Relaxed structures: ZrGeTe

A uniaxial stress strained ZrGeTe along [001]. Positive strain is tensile. The atoms and the rest of the lattice relaxed, so that the only stress is the imposed one.

ZrGeTe (P4/nmm), relaxed in PBE+D3(BJ) (GPAW):
{"group": "P4/nmm", "origin": 2, "cell": {"a": 3.849, "c": 8.493}, "sites": [["Ge", "2a", 0.25, 0.75, 0], ["Te", "2c", 0.25, 0.25, 0.3806], ["Zr", "2c", 0.25, 0.25, 0.7506]]}

ZrGeTe (P4/nmm), relaxed in LDA (our DFT code):
{"group": "P4/nmm", "origin": 2, "cell": {"a": 3.817, "c": 8.481}, "sites": [["Ge", "2a", 0.25, 0.75, 0], ["Te", "2c", 0.25, 0.25, 0.3799], ["Zr", "2c", 0.25, 0.25, 0.7517]]}

ZrGeTe (P4/nmm), relaxed in r2SCAN+rVV10 (our DFT code):
{"group": "P4/nmm", "origin": 2, "cell": {"a": 3.877, "c": 8.637}, "sites": [["Ge", "2a", 0.25, 0.75, 0], ["Te", "2c", 0.25, 0.25, 0.3773], ["Zr", "2c", 0.25, 0.25, 0.7532]]}

ZrGeTe (P4/nmm), -2.4% uniaxial strain along [001], relaxed in PBE+D3(BJ) (GPAW):
{"group": "P4/nmm", "origin": 2, "cell": {"a": 3.87, "c": 8.289}, "sites": [["Ge", "2a", 0.25, 0.75, 0], ["Te", "2c", 0.25, 0.25, 0.3806], ["Zr", "2c", 0.25, 0.25, 0.749]]}

ZrGeTe (P4/nmm), -2.4% uniaxial strain along [001], relaxed in LDA (our DFT code):
{"group": "P4/nmm", "origin": 2, "cell": {"a": 3.844, "c": 8.27}, "sites": [["Ge", "2a", 0.25, 0.75, 0], ["Te", "2c", 0.25, 0.25, 0.3803], ["Zr", "2c", 0.25, 0.25, 0.7497]]}

ZrGeTe (P4/nmm), -2.4% uniaxial strain along [001], relaxed in r2SCAN+rVV10 (our DFT code):
{"group": "P4/nmm", "origin": 2, "cell": {"a": 3.9, "c": 8.428}, "sites": [["Ge", "2a", 0.25, 0.75, 0], ["Te", "2c", 0.25, 0.25, 0.3791], ["Zr", "2c", 0.25, 0.25, 0.7509]]}

ZrGeTe (P4/nmm), -1.2% uniaxial strain along [001], relaxed in PBE+D3(BJ) (GPAW):
{"group": "P4/nmm", "origin": 2, "cell": {"a": 3.859, "c": 8.391}, "sites": [["Ge", "2a", 0.25, 0.75, 0], ["Te", "2c", 0.25, 0.25, 0.3808], ["Zr", "2c", 0.25, 0.25, 0.7497]]}

ZrGeTe (P4/nmm), -1.2% uniaxial strain along [001], relaxed in LDA (our DFT code):
{"group": "P4/nmm", "origin": 2, "cell": {"a": 3.833, "c": 8.372}, "sites": [["Ge", "2a", 0.25, 0.75, 0], ["Te", "2c", 0.25, 0.25, 0.3804], ["Zr", "2c", 0.25, 0.25, 0.7505]]}

ZrGeTe (P4/nmm), -1.2% uniaxial strain along [001], relaxed in r2SCAN+rVV10 (our DFT code):
{"group": "P4/nmm", "origin": 2, "cell": {"a": 3.889, "c": 8.532}, "sites": [["Ge", "2a", 0.25, 0.75, 0], ["Te", "2c", 0.25, 0.25, 0.3787], ["Zr", "2c", 0.25, 0.25, 0.7518]]}

ZrGeTe (P4/nmm), +1.2% uniaxial strain along [001], relaxed in PBE+D3(BJ) (GPAW):
{"group": "P4/nmm", "origin": 2, "cell": {"a": 3.831, "c": 8.595}, "sites": [["Ge", "2a", 0.25, 0.75, 0], ["Te", "2c", 0.25, 0.25, 0.3801], ["Zr", "2c", 0.25, 0.25, 0.7517]]}

ZrGeTe (P4/nmm), +1.2% uniaxial strain along [001], relaxed in LDA (our DFT code):
{"group": "P4/nmm", "origin": 2, "cell": {"a": 3.803, "c": 8.575}, "sites": [["Ge", "2a", 0.25, 0.75, 0], ["Te", "2c", 0.25, 0.25, 0.3789], ["Zr", "2c", 0.25, 0.25, 0.7528]]}

ZrGeTe (P4/nmm), +1.2% uniaxial strain along [001], relaxed in r2SCAN+rVV10 (our DFT code):
{"group": "P4/nmm", "origin": 2, "cell": {"a": 3.863, "c": 8.739}, "sites": [["Ge", "2a", 0.25, 0.75, 0], ["Te", "2c", 0.25, 0.25, 0.375], ["Zr", "2c", 0.25, 0.25, 0.7553]]}

ZrGeTe (P4/nmm), +2.4% uniaxial strain along [001], relaxed in PBE+D3(BJ) (GPAW):
{"group": "P4/nmm", "origin": 2, "cell": {"a": 3.819, "c": 8.697}, "sites": [["Ge", "2a", 0.25, 0.75, 0], ["Te", "2c", 0.25, 0.25, 0.3789], ["Zr", "2c", 0.25, 0.25, 0.7533]]}

ZrGeTe (P4/nmm), +2.4% uniaxial strain along [001], relaxed in LDA (our DFT code):
{"group": "P4/nmm", "origin": 2, "cell": {"a": 3.789, "c": 8.677}, "sites": [["Ge", "2a", 0.25, 0.75, 0], ["Te", "2c", 0.25, 0.25, 0.3769], ["Zr", "2c", 0.25, 0.25, 0.7548]]}

ZrGeTe (P4/nmm), +2.4% uniaxial strain along [001], relaxed in r2SCAN+rVV10 (our DFT code):
{"group": "P4/nmm", "origin": 2, "cell": {"a": 3.848, "c": 8.843}, "sites": [["Ge", "2a", 0.25, 0.75, 0], ["Te", "2c", 0.25, 0.25, 0.3719], ["Zr", "2c", 0.25, 0.25, 0.7584]]}

ZrGeTe (P4/nmm), +2.4% uniaxial strain along [001], other dimensions held, relaxed in PBE+D3(BJ) (GPAW):
{"group": "P4/nmm", "origin": 2, "cell": {"a": 3.849, "c": 8.697}, "sites": [["Ge", "2a", 0.25, 0.75, 0], ["Te", "2c", 0.25, 0.25, 0.3788], ["Zr", "2c", 0.25, 0.25, 0.753]]}

ZrGeTe (P4/nmm), +2.4% uniaxial strain along [001], other dimensions held, relaxed in LDA (our DFT code):
{"group": "P4/nmm", "origin": 2, "cell": {"a": 3.819, "c": 8.677}, "sites": [["Ge", "2a", 0.25, 0.75, 0], ["Te", "2c", 0.25, 0.25, 0.3768], ["Zr", "2c", 0.25, 0.25, 0.7544]]}

ZrGeTe (P4/nmm), +2.4% uniaxial strain along [001], other dimensions held, relaxed in r2SCAN+rVV10 (our DFT code):
{"group": "P4/nmm", "origin": 2, "cell": {"a": 3.877, "c": 8.843}, "sites": [["Ge", "2a", 0.25, 0.75, 0], ["Te", "2c", 0.25, 0.25, 0.3717], ["Zr", "2c", 0.25, 0.25, 0.7582]]}
